Trigonal LuOH from first principles

This crystal was built from AcOH (R-3m; itself a constructed crystal) by replacing Ac by Lu.

The geometry is from r2SCAN (our DFT code, 590 eV cutoff) under symmetry constraints. Values from the hybrid HSE06 (our DFT code), PBEsol (our DFT code) and the machine-learned potential MACE-MPA-0 follow a separate relaxation.

Computing times, on virtual CPUs of a shared AMD EPYC server
Method | k-points | One run
r2SCAN (our DFT code) | 7×7×7 | 24 s on 1 CPU
PBEsol (our DFT code) | 7×7×7 | 20 s on 1 CPU
r2SCAN+D3(BJ) (our DFT code) | 7×7×7 | 19 s on 1 CPU
MS0 (VASP) | 7×7×7 | not given
RS-DDH (VASP) | 4×4×4 | not given
HSE06 (our DFT code) | 4×4×4 | 49 s on 1 CPU
MACE-MPA-0 | n/a | under 1 s on 1 CPU
One run is the wall time to compute the 6-atom cell from scratch, at fixed geometry with those k-points, plus any analysis of its bands, orbitals and charges, which differs between methods. One run of RS-DDH (VASP) leaves out the run for its permittivity. Semilocal runs correct the energies, forces and stresses of HSE06 (our DFT code) for a coarse k-mesh, and a single run's time leaves them out.

The HSE06 k-mesh is coarse, which can put its gap about 0.05 eV off.

The crystal is trigonal (R-3m). Its primitive cell in POSCAR format:
LuOH
1.0
-1.8344 3.1772 0
1.8344 3.1772 0
-1.8344 -1.0591 -6.0017
H O Lu
2 2 2
Direct
0.3672 0.2656 0.8984
0.6328 0.7344 0.1016
0.1181 0.7638 0.6457
0.8819 0.2362 0.3543
0.2449 0.5101 0.2652
0.7551 0.4899 0.7348

Lu has 4 H at 2.20 to 2.33 and 4 O at 2.18 to 2.28 Å.

Property | r2SCAN | HSE06 | PBEsol | MACE-MPA-0
Band gap (eV) | 3.17 | 4.00 | 2.54 | n/a
Formation energy (eV/atom) | −2.457 | −2.346 | −2.289 | −2.448
Volume per atom (Å³) | 11.66 | 11.81 | 11.48 | 11.44
Mean static permittivity | 14.3 | n/a | 15.0 | n/a
Bulk modulus (GPa) | n/a | 123 | 126 | 113
Harmonic-mean electron mass (m_e) | 0.719 | 0.696 | 0.694 | n/a
Harmonic-mean hole mass (m_e) | 0.83 | 0.81 | 0.74 | n/a
Mean electronic permittivity | 4.57 | n/a | 5.13 | n/a
Shear modulus (GPa) | n/a | 64 | 63 | 65

In r2SCAN the gap is indirect; the valence edge is mainly H s and O p; the conduction edge is mainly Lu d.

A sample of this composition has been made, with a cell that fits F-43m (Zapp et al., 2021).

At 0 K, r2SCAN finds no imaginary vibration at the zone centre.